Relaxed structures: TiF3

In TiF3, one F atom in 24 was replaced by O or Cl. All runs used one cell of 32 atoms, in which the atoms and the lattice relaxed.

O substituting for F in TiF3 (Pm-3m), 1 in 24, spin-polarized, relaxed in r2SCAN:
{"group": "P4/mmm", "cell": {"a": 7.832, "c": 7.749}, "sites": [["F", "1a", 0, 0, 0], ["F", "1c", 0.5, 0.5, 0], ["F", "1d", 0.5, 0.5, 0.5], ["F", "2e", 0, 0.5, 0.5], ["F", "2f", 0, 0.5, 0], ["F", "8s", 0, 0.2526, 0.2477], ["F", "8t", 0.2483, 0.5, 0.2502], ["O", "1b", 0, 0, 0.5], ["Ti", "2g", 0, 0, 0.2649], ["Ti", "2h", 0.5, 0.5, 0.25], ["Ti", "4i", 0, 0.5, 0.2497]]}

O substituting for F in TiF3 (Pm-3m), 1 in 24, spin-polarized, relaxed in PBEsol:
{"group": "P4/mmm", "cell": {"a": 7.79, "c": 7.74}, "sites": [["F", "1a", 0, 0, 0], ["F", "1c", 0.5, 0.5, 0], ["F", "1d", 0.5, 0.5, 0.5], ["F", "2e", 0, 0.5, 0.5], ["F", "2f", 0, 0.5, 0], ["F", "8s", 0, 0.2504, 0.2495], ["F", "8t", 0.25, 0.5, 0.2502], ["O", "1b", 0, 0, 0.5], ["Ti", "2g", 0, 0, 0.2654], ["Ti", "2h", 0.5, 0.5, 0.25], ["Ti", "4i", 0, 0.5, 0.2501]]}

O substituting for F in TiF3 (Pm-3m), 1 in 24, spin-polarized, relaxed in HSE06:
{"group": "P4/mmm", "cell": {"a": 7.882, "c": 7.775}, "sites": [["F", "1a", 0, 0, 0], ["F", "1c", 0.5, 0.5, 0], ["F", "1d", 0.5, 0.5, 0.5], ["F", "2e", 0, 0.5, 0.5], ["F", "2f", 0, 0.5, 0], ["F", "8s", 0, 0.26, 0.2463], ["F", "8t", 0.2491, 0.5, 0.2503], ["O", "1b", 0, 0, 0.5], ["Ti", "2g", 0, 0, 0.2656], ["Ti", "2h", 0.5, 0.5, 0.25], ["Ti", "4i", 0, 0.5, 0.2496]]}

Cl substituting for F in TiF3 (Pm-3m), 1 in 24, spin-polarized, relaxed in r2SCAN:
{"group": "Amm2", "cell": {"a": 7.801, "b": 11.218, "c": 10.686}, "sites": [["Cl", "2a", 0, 0, 0.8902], ["F", "2a", 0, 0, 0.4874], ["F", "2b", 0.5, 0, 0.066], ["F", "2b", 0.5, 0, 0.5273], ["F", "4d", 0, 0.2477, 0.2835], ["F", "4e", 0.5, 0.2373, 0.2167], ["F", "8f", 0.2086, 0.1243, 0.1214], ["F", "8f", 0.2275, 0.1272, 0.6346], ["F", "8f", 0.2743, 0.1242, 0.3764], ["F", "8f", 0.3155, 0.1322, 0.8835], ["Ti", "4c", 0.25, 0, 0.5068], ["Ti", "4c", 0.2658, 0, 0.9983], ["Ti", "8f", 0.2518, 0.2462, 0.2529]]}

Cl substituting for F in TiF3 (Pm-3m), 1 in 24, spin-polarized, relaxed in PBEsol:
{"group": "Amm2", "cell": {"a": 7.83, "b": 11.081, "c": 10.835}, "sites": [["Cl", "2a", 0, 0, 0.8986], ["F", "2a", 0, 0, 0.5034], ["F", "2b", 0.5, 0, 0.0473], ["F", "2b", 0.5, 0, 0.5102], ["F", "4d", 0, 0.2442, 0.7692], ["F", "4e", 0.5, 0.2303, 0.2319], ["F", "8f", 0.2192, 0.1244, 0.1248], ["F", "8f", 0.2462, 0.1254, 0.6315], ["F", "8f", 0.2536, 0.123, 0.3791], ["F", "8f", 0.3053, 0.1316, 0.8809], ["Ti", "4c", 0.2499, 0, 0.5065], ["Ti", "4c", 0.2622, 0, 0.0006], ["Ti", "8f", 0.2514, 0.2472, 0.2538]]}

Cl substituting for F in TiF3 (Pm-3m), 1 in 24, spin-polarized, relaxed in HSE06:
{"group": "Amm2", "cell": {"a": 7.868, "b": 11.349, "c": 10.641}, "sites": [["Cl", "2a", 0, 0, 0.898], ["F", "2a", 0, 0, 0.4752], ["F", "2b", 0.5, 0, 0.0671], ["F", "2b", 0.5, 0, 0.5346], ["F", "4d", 0, 0.2481, 0.7754], ["F", "4e", 0.5, 0.2374, 0.224], ["F", "8f", 0.2137, 0.1239, 0.1242], ["F", "8f", 0.2229, 0.1254, 0.6297], ["F", "8f", 0.2774, 0.1246, 0.3793], ["F", "8f", 0.3132, 0.1299, 0.8821], ["Ti", "4c", 0.25, 0, 0.5043], ["Ti", "4c", 0.2674, 0, 0.0007], ["Ti", "8f", 0.2517, 0.2487, 0.2528]]}
